Relaxed structures: YbPt5

Biaxial strain was applied to YbPt5 in the (001) plane. Positive strain is tensile. Indices refer to the conventional cell of the ordered crystal (Cm). The atoms and the rest of the lattice relaxed, so that the only stress is the imposed one.

YbPt5 (Cm), unstable to distortion according to a learned potential, relaxed in PBEsol:
{"group": "Cm", "cell": {"a": 9.032, "b": 5.252, "c": 5.212, "beta": 125.04}, "sites": [["Pt", "2a", 0.102, 0.5, 0.3306], ["Pt", "2a", 0.145, 0.5, 0.8725], ["Pt", "2a", 0.2487, 0, 0.7498], ["Pt", "4b", 0.375, 0.2491, 0.3965], ["Yb", "2a", 0.0043, 0, 0.0041]]}

YbPt5 (Cm), -2% biaxial strain in the (001) plane, relaxed in PBEsol:
{"group": "Cm", "cell": {"a": 8.852, "b": 5.147, "c": 5.247, "beta": 124.05}, "sites": [["Pt", "2a", 0.0991, 0.5, 0.3265], ["Pt", "2a", 0.1461, 0.5, 0.8733], ["Pt", "2a", 0.2491, 0, 0.7469], ["Pt", "4b", 0.3755, 0.2501, 0.401], ["Yb", "2a", 0.0048, 0, 0.0012]]}

YbPt5 (Cm), -1% biaxial strain in the (001) plane, relaxed in PBEsol:
{"group": "Cm", "cell": {"a": 8.942, "b": 5.199, "c": 5.228, "beta": 124.53}, "sites": [["Pt", "2a", 0.1008, 0.5, 0.3292], ["Pt", "2a", 0.1453, 0.5, 0.8728], ["Pt", "2a", 0.2489, 0, 0.7482], ["Pt", "4b", 0.3752, 0.2496, 0.3986], ["Yb", "2a", 0.0045, 0, 0.0026]]}

YbPt5 (Cm), +1% biaxial strain in the (001) plane, relaxed in PBEsol:
{"group": "Cm", "cell": {"a": 9.002, "b": 5.304, "c": 5.197, "beta": 124.44}, "sites": [["Pt", "2a", 0.2519, 0.5, 0.2553], ["Pt", "2a", 0.355, 0, 0.5819], ["Pt", "2a", 0.3972, 0, 0.1253], ["Pt", "4b", 0.1251, 0.2514, 0.6451], ["Yb", "2a", 0.4957, 0.5, 0.9972]]}

YbPt5 (Cm), +2% biaxial strain in the (001) plane, relaxed in PBEsol:
{"group": "Cm", "cell": {"a": 8.943, "b": 5.357, "c": 5.183, "beta": 123.58}, "sites": [["Pt", "2a", 0.253, 0.5, 0.2603], ["Pt", "2a", 0.3543, 0, 0.5797], ["Pt", "2a", 0.3969, 0, 0.1234], ["Pt", "4b", 0.1251, 0.252, 0.644], ["Yb", "2a", 0.4955, 0.5, 0.9987]]}

YbPt5 (Cm), +2% biaxial strain in the (001) plane, other dimensions held, relaxed in PBEsol:
{"group": "Cm", "cell": {"a": 9.083, "b": 5.357, "c": 5.247, "beta": 124.41}, "sites": [["Pt", "2a", 0.2497, 0.5, 0.2547], ["Pt", "2a", 0.3596, 0, 0.5906], ["Pt", "2a", 0.3929, 0, 0.1254], ["Pt", "4b", 0.1254, 0.2515, 0.6404], ["Yb", "2a", 0.497, 0.5, 0.9984]]}
